Relaxed structures: YZr2Ni

In YZr2Ni, every Ni atom was replaced by Cu, Rh or Au. Each began in the structure of YZr2Ni, and the atoms and the lattice relaxed within its symmetry.

YZr2Ni (P4mm), relaxed in PBEsol (our DFT code):
{"group": "P4mm", "cell": {"a": 3.223, "c": 8.029}, "sites": [["Ni", "1b", 0.5, 0.5, 0.2389], ["Y", "1a", 0, 0, 0.9993], ["Zr", "1a", 0, 0, 0.4115], ["Zr", "1b", 0.5, 0.5, 0.6716]]}

YZr2Ni (P4mm), relaxed in LDA (VASP):
{"group": "P4mm", "cell": {"a": 3.198, "c": 7.875}, "sites": [["Ni", "1b", 0.5, 0.5, 0.2376], ["Y", "1a", 0, 0, 0.9974], ["Zr", "1a", 0, 0, 0.4116], ["Zr", "1b", 0.5, 0.5, 0.6747]]}

YZr2Ni (P4mm), relaxed in SCAN (VASP):
{"group": "P4mm", "cell": {"a": 3.24, "c": 8.225}, "sites": [["Ni", "1b", 0.5, 0.5, 0.24], ["Y", "1a", 0, 0, 0.0058], ["Zr", "1a", 0, 0, 0.4088], ["Zr", "1b", 0.5, 0.5, 0.6667]]}

YZr2Ni (P4mm), relaxed in MS-PBEl (VASP):
{"group": "P4mm", "cell": {"a": 3.258, "c": 8.216}, "sites": [["Ni", "1b", 0.5, 0.5, 0.2406], ["Y", "1a", 0, 0, 0.0036], ["Zr", "1a", 0, 0, 0.4101], ["Zr", "1b", 0.5, 0.5, 0.6671]]}

YZr2Ni (P4mm), relaxed in HSE06 (our DFT code):
{"group": "P4mm", "cell": {"a": 3.242, "c": 8.331}, "sites": [["Ni", "1b", 0.5, 0.5, 0.2401], ["Y", "1a", 0, 0, 0.0082], ["Zr", "1a", 0, 0, 0.4103], ["Zr", "1b", 0.5, 0.5, 0.6628]]}

YZr2Ni (P4mm), relaxed in HISS+SOC (our DFT code):
{"group": "P4mm", "cell": {"a": 3.242, "c": 8.372}, "sites": [["Ni", "1b", 0.5, 0.5, 0.2407], ["Y", "1a", 0, 0, 0.0093], ["Zr", "1a", 0, 0, 0.4097], ["Zr", "1b", 0.5, 0.5, 0.6616]]}

YZr2Cu (P4mm), relaxed in PBEsol (our DFT code):
{"group": "P4mm", "cell": {"a": 3.249, "c": 8.063}, "sites": [["Cu", "1b", 0.5, 0.5, 0.2303], ["Y", "1a", 0, 0, 0.9898], ["Zr", "1a", 0, 0, 0.4216], ["Zr", "1b", 0.5, 0.5, 0.6797]]}

YZr2Cu (P4mm), relaxed in LDA (VASP):
{"group": "P4mm", "cell": {"a": 3.218, "c": 7.948}, "sites": [["Cu", "1b", 0.5, 0.5, 0.2284], ["Y", "1a", 0, 0, 0.9882], ["Zr", "1a", 0, 0, 0.4219], ["Zr", "1b", 0.5, 0.5, 0.6828]]}

YZr2Cu (P4mm), relaxed in SCAN (VASP):
{"group": "P4mm", "cell": {"a": 3.288, "c": 8.191}, "sites": [["Cu", "1b", 0.5, 0.5, 0.2328], ["Y", "1a", 0, 0, 0.9977], ["Zr", "1a", 0, 0, 0.4182], ["Zr", "1b", 0.5, 0.5, 0.6726]]}

YZr2Cu (P4mm), relaxed in MS-PBEl (VASP):
{"group": "P4mm", "cell": {"a": 3.304, "c": 8.184}, "sites": [["Cu", "1b", 0.5, 0.5, 0.234], ["Y", "1a", 0, 0, 0.9946], ["Zr", "1a", 0, 0, 0.4194], ["Zr", "1b", 0.5, 0.5, 0.6733]]}

YZr2Cu (P4mm), relaxed in HSE06 (our DFT code):
{"group": "P4mm", "cell": {"a": 3.303, "c": 8.305}, "sites": [["Cu", "1b", 0.5, 0.5, 0.2334], ["Y", "1a", 0, 0, 0.9973], ["Zr", "1a", 0, 0, 0.4211], ["Zr", "1b", 0.5, 0.5, 0.6695]]}

YZr2Cu (P4mm), relaxed in HISS+SOC (our DFT code):
{"group": "P4mm", "cell": {"a": 3.309, "c": 8.352}, "sites": [["Cu", "1b", 0.5, 0.5, 0.2338], ["Y", "1a", 0, 0, 0.9993], ["Zr", "1a", 0, 0, 0.4206], ["Zr", "1b", 0.5, 0.5, 0.6675]]}

YZr2Rh (P4mm), relaxed in PBEsol (our DFT code):
{"group": "P4mm", "cell": {"a": 3.328, "c": 7.69}, "sites": [["Rh", "1b", 0.5, 0.5, 0.2304], ["Y", "1a", 0, 0, 0.9905], ["Zr", "1a", 0, 0, 0.4189], ["Zr", "1b", 0.5, 0.5, 0.6815]]}

YZr2Rh (P4mm), relaxed in LDA (VASP):
{"group": "P4mm", "cell": {"a": 3.303, "c": 7.575}, "sites": [["Rh", "1b", 0.5, 0.5, 0.2291], ["Y", "1a", 0, 0, 0.9893], ["Zr", "1a", 0, 0, 0.4196], ["Zr", "1b", 0.5, 0.5, 0.6833]]}

YZr2Rh (P4mm), relaxed in SCAN (VASP):
{"group": "P4mm", "cell": {"a": 3.322, "c": 8.06}, "sites": [["Rh", "1b", 0.5, 0.5, 0.2317], ["Y", "1a", 0, 0, 0.0002], ["Zr", "1a", 0, 0, 0.4157], ["Zr", "1b", 0.5, 0.5, 0.6737]]}

YZr2Rh (P4mm), relaxed in MS-PBEl (VASP):
{"group": "P4mm", "cell": {"a": 3.336, "c": 8.049}, "sites": [["Rh", "1b", 0.5, 0.5, 0.2323], ["Y", "1a", 0, 0, 0.9979], ["Zr", "1a", 0, 0, 0.417], ["Zr", "1b", 0.5, 0.5, 0.6742]]}

YZr2Rh (P4mm), relaxed in HSE06 (our DFT code) (doubtful: it relaxed to a cell whose proportions differ from the given one's by over 8%):
{"group": "P4mm", "cell": {"a": 3.238, "c": 8.653}, "sites": [["Rh", "1b", 0.5, 0.5, 0.2302], ["Y", "1a", 0, 0, 0.0129], ["Zr", "1a", 0, 0, 0.4171], ["Zr", "1b", 0.5, 0.5, 0.6611]]}

YZr2Rh (P4mm), relaxed in HISS+SOC (our DFT code) (doubtful: it relaxed to a cell whose proportions differ from the given one's by over 8%):
{"group": "P4mm", "cell": {"a": 3.239, "c": 8.693}, "sites": [["Rh", "1b", 0.5, 0.5, 0.2293], ["Y", "1a", 0, 0, 0.0147], ["Zr", "1a", 0, 0, 0.417], ["Zr", "1b", 0.5, 0.5, 0.6604]]}

YZr2Au (P4mm), relaxed in PBEsol (our DFT code):
{"group": "P4mm", "cell": {"a": 3.317, "c": 8.199}, "sites": [["Au", "1b", 0.5, 0.5, 0.2268], ["Y", "1a", 0, 0, 0.978], ["Zr", "1a", 0, 0, 0.4345], ["Zr", "1b", 0.5, 0.5, 0.6819]]}

YZr2Au (P4mm), relaxed in LDA (VASP):
{"group": "P4mm", "cell": {"a": 3.293, "c": 8.058}, "sites": [["Au", "1b", 0.5, 0.5, 0.2248], ["Y", "1a", 0, 0, 0.9757], ["Zr", "1a", 0, 0, 0.4357], ["Zr", "1b", 0.5, 0.5, 0.6851]]}

YZr2Au (P4mm), relaxed in SCAN (VASP):
{"group": "P4mm", "cell": {"a": 3.35, "c": 8.354}, "sites": [["Au", "1b", 0.5, 0.5, 0.2303], ["Y", "1a", 0, 0, 0.9899], ["Zr", "1a", 0, 0, 0.4281], ["Zr", "1b", 0.5, 0.5, 0.6729]]}

YZr2Au (P4mm), relaxed in MS-PBEl (VASP):
{"group": "P4mm", "cell": {"a": 3.357, "c": 8.387}, "sites": [["Au", "1b", 0.5, 0.5, 0.2303], ["Y", "1a", 0, 0, 0.9861], ["Zr", "1a", 0, 0, 0.4305], ["Zr", "1b", 0.5, 0.5, 0.6744]]}

YZr2Au (P4mm), relaxed in HSE06 (our DFT code):
{"group": "P4mm", "cell": {"a": 3.323, "c": 8.634}, "sites": [["Au", "1b", 0.5, 0.5, 0.2305], ["Y", "1a", 0, 0, 0.9876], ["Zr", "1a", 0, 0, 0.4328], ["Zr", "1b", 0.5, 0.5, 0.6704]]}

YZr2Au (P4mm), relaxed in HISS+SOC (our DFT code):
{"group": "P4mm", "cell": {"a": 3.325, "c": 8.657}, "sites": [["Au", "1b", 0.5, 0.5, 0.2328], ["Y", "1a", 0, 0, 0.9898], ["Zr", "1a", 0, 0, 0.4308], ["Zr", "1b", 0.5, 0.5, 0.668]]}

YZr2Au (P4mm), held on the lattice of YZr2Ni, relaxed in r2SCAN (our DFT code):
{"group": "P4mm", "cell": {"a": 3.248, "c": 8.263}, "sites": [["Au", "1b", 0.5, 0.5, 0.2235], ["Y", "1a", 0, 0, 0.9786], ["Zr", "1a", 0, 0, 0.4359], ["Zr", "1b", 0.5, 0.5, 0.6833]]}

YZr2Au (P4mm), held on the lattice of YZr2Ni, relaxed in PBEsol (our DFT code):
{"group": "P4mm", "cell": {"a": 3.223, "c": 8.029}, "sites": [["Au", "1b", 0.5, 0.5, 0.221], ["Y", "1a", 0, 0, 0.973], ["Zr", "1a", 0, 0, 0.4383], ["Zr", "1b", 0.5, 0.5, 0.689]]}

YZr2Au (P4mm), held on the lattice of YZr2Ni, relaxed in LDA (VASP):
{"group": "P4mm", "cell": {"a": 3.198, "c": 7.875}, "sites": [["Au", "1b", 0.5, 0.5, 0.2192], ["Y", "1a", 0, 0, 0.9717], ["Zr", "1a", 0, 0, 0.4392], ["Zr", "1b", 0.5, 0.5, 0.6912]]}

YZr2Au (P4mm), held on the lattice of YZr2Ni, relaxed in SCAN (VASP):
{"group": "P4mm", "cell": {"a": 3.239, "c": 8.232}, "sites": [["Au", "1b", 0.5, 0.5, 0.2249], ["Y", "1a", 0, 0, 0.9832], ["Zr", "1a", 0, 0, 0.4325], ["Zr", "1b", 0.5, 0.5, 0.6806]]}

YZr2Au (P4mm), held on the lattice of YZr2Ni, relaxed in MS-PBEl (VASP):
{"group": "P4mm", "cell": {"a": 3.258, "c": 8.216}, "sites": [["Au", "1b", 0.5, 0.5, 0.2247], ["Y", "1a", 0, 0, 0.9798], ["Zr", "1a", 0, 0, 0.4343], ["Zr", "1b", 0.5, 0.5, 0.6825]]}

YZr2Au (P4mm), held on the lattice of YZr2Ni, relaxed in HSE06 (our DFT code):
{"group": "P4mm", "cell": {"a": 3.241, "c": 8.335}, "sites": [["Au", "1b", 0.5, 0.5, 0.2266], ["Y", "1a", 0, 0, 0.9834], ["Zr", "1a", 0, 0, 0.4353], ["Zr", "1b", 0.5, 0.5, 0.6759]]}

YZr2Au (P4mm), held on the lattice of YZr2Ni, relaxed in HISS+SOC (our DFT code):
{"group": "P4mm", "cell": {"a": 3.242, "c": 8.368}, "sites": [["Au", "1b", 0.5, 0.5, 0.2289], ["Y", "1a", 0, 0, 0.9857], ["Zr", "1a", 0, 0, 0.4332], ["Zr", "1b", 0.5, 0.5, 0.6735]]}
